Relaxed structures: MgPb2S2Se

In MgPb2S2Se, every Pb atom was replaced by Ge or Sn. Each began in the structure of MgPb2S2Se, and the atoms and the lattice relaxed within its symmetry.

MgPb2S2Se (Immm), relaxed in r2SCAN (our DFT code):
{"group": "Immm", "cell": {"a": 4.042, "b": 5.852, "c": 12.465}, "sites": [["Mg", "2a", 0, 0, 0], ["Pb", "4i", 0, 0, 0.3265], ["S", "4j", 0, 0.5, 0.3589], ["Se", "2d", 0, 0.5, 0]]}

MgPb2S2Se (Immm), relaxed in PBEsol (our DFT code):
{"group": "Immm", "cell": {"a": 4.019, "b": 5.792, "c": 12.302}, "sites": [["Mg", "2a", 0, 0, 0], ["Pb", "4i", 0, 0, 0.3254], ["S", "4j", 0, 0.5, 0.358], ["Se", "2d", 0, 0.5, 0]]}

MgPb2S2Se (Immm), relaxed in LDA (VASP):
{"group": "Immm", "cell": {"a": 3.983, "b": 5.742, "c": 12.195}, "sites": [["Mg", "2a", 0, 0, 0], ["Pb", "4i", 0, 0, 0.3251], ["S", "4j", 0, 0.5, 0.3585], ["Se", "2d", 0, 0.5, 0]]}

MgPb2S2Se (Immm), relaxed in LAK (VASP):
{"group": "Immm", "cell": {"a": 4.08, "b": 5.947, "c": 12.658}, "sites": [["Mg", "2a", 0, 0, 0], ["Pb", "4i", 0, 0, 0.3276], ["S", "4j", 0, 0.5, 0.361], ["Se", "2d", 0, 0.5, 0]]}

MgGe2S2Se (Immm), unstable to distortion according to a learned potential, relaxed in r2SCAN (our DFT code):
{"group": "Immm", "cell": {"a": 3.853, "b": 5.426, "c": 11.532}, "sites": [["Ge", "4i", 0, 0, 0.329], ["Mg", "2a", 0, 0, 0], ["S", "4j", 0, 0.5, 0.3411], ["Se", "2d", 0, 0.5, 0]]}

MgGe2S2Se (Immm), unstable to distortion according to a learned potential, relaxed in PBEsol (our DFT code):
{"group": "Immm", "cell": {"a": 3.825, "b": 5.377, "c": 11.421}, "sites": [["Ge", "4i", 0, 0, 0.3283], ["Mg", "2a", 0, 0, 0], ["S", "4j", 0, 0.5, 0.3396], ["Se", "2d", 0, 0.5, 0]]}

MgGe2S2Se (Immm), unstable to distortion according to a learned potential, relaxed in LDA (VASP):
{"group": "Immm", "cell": {"a": 3.797, "b": 5.336, "c": 11.329}, "sites": [["Ge", "4i", 0, 0, 0.3284], ["Mg", "2a", 0, 0, 0], ["S", "4j", 0, 0.5, 0.34], ["Se", "2d", 0, 0.5, 0]]}

MgGe2S2Se (Immm), unstable to distortion according to a learned potential, relaxed in LAK (VASP):
{"group": "Immm", "cell": {"a": 3.901, "b": 5.522, "c": 11.734}, "sites": [["Ge", "4i", 0, 0, 0.3306], ["Mg", "2a", 0, 0, 0], ["S", "4j", 0, 0.5, 0.3453], ["Se", "2d", 0, 0.5, 0]]}

MgSn2S2Se (Immm), unstable to distortion according to a learned potential, relaxed in r2SCAN (our DFT code):
{"group": "Immm", "cell": {"a": 3.999, "b": 5.738, "c": 12.238}, "sites": [["Mg", "2a", 0, 0, 0], ["S", "4j", 0, 0.5, 0.3551], ["Se", "2d", 0, 0.5, 0], ["Sn", "4i", 0, 0, 0.3287]]}

MgSn2S2Se (Immm), unstable to distortion according to a learned potential, relaxed in PBEsol (our DFT code):
{"group": "Immm", "cell": {"a": 3.977, "b": 5.686, "c": 12.073}, "sites": [["Mg", "2a", 0, 0, 0], ["S", "4j", 0, 0.5, 0.3536], ["Se", "2d", 0, 0.5, 0], ["Sn", "4i", 0, 0, 0.3273]]}

MgSn2S2Se (Immm), unstable to distortion according to a learned potential, relaxed in LDA (VASP):
{"group": "Immm", "cell": {"a": 3.945, "b": 5.64, "c": 11.968}, "sites": [["Mg", "2a", 0, 0, 0], ["S", "4j", 0, 0.5, 0.354], ["Se", "2d", 0, 0.5, 0], ["Sn", "4i", 0, 0, 0.3271]]}

MgSn2S2Se (Immm), unstable to distortion according to a learned potential, relaxed in LAK (VASP):
{"group": "Immm", "cell": {"a": 4.033, "b": 5.824, "c": 12.569}, "sites": [["Mg", "2a", 0, 0, 0], ["S", "4j", 0, 0.5, 0.3603], ["Se", "2d", 0, 0.5, 0], ["Sn", "4i", 0, 0, 0.3322]]}

MgSn2S2Se (Immm), held on the lattice of MgPb2S2Se, relaxed in r2SCAN (our DFT code):
{"group": "Immm", "cell": {"a": 4.042, "b": 5.852, "c": 12.466}, "sites": [["Mg", "2a", 0, 0, 0], ["S", "4j", 0, 0.5, 0.3554], ["Se", "2d", 0, 0.5, 0], ["Sn", "4i", 0, 0, 0.33]]}

MgSn2S2Se (Immm), held on the lattice of MgPb2S2Se, relaxed in PBEsol (our DFT code):
{"group": "Immm", "cell": {"a": 4.019, "b": 5.792, "c": 12.302}, "sites": [["Mg", "2a", 0, 0, 0], ["S", "4j", 0, 0.5, 0.3535], ["Se", "2d", 0, 0.5, 0], ["Sn", "4i", 0, 0, 0.3284]]}

MgSn2S2Se (Immm), held on the lattice of MgPb2S2Se, relaxed in LDA (VASP):
{"group": "Immm", "cell": {"a": 3.984, "b": 5.743, "c": 12.194}, "sites": [["Mg", "2a", 0, 0, 0], ["S", "4j", 0, 0.5, 0.3539], ["Se", "2d", 0, 0.5, 0], ["Sn", "4i", 0, 0, 0.3282]]}

MgSn2S2Se (Immm), held on the lattice of MgPb2S2Se, relaxed in LAK (VASP):
{"group": "Immm", "cell": {"a": 4.08, "b": 5.947, "c": 12.658}, "sites": [["Mg", "2a", 0, 0, 0], ["S", "4j", 0, 0.5, 0.3606], ["Se", "2d", 0, 0.5, 0], ["Sn", "4i", 0, 0, 0.3331]]}
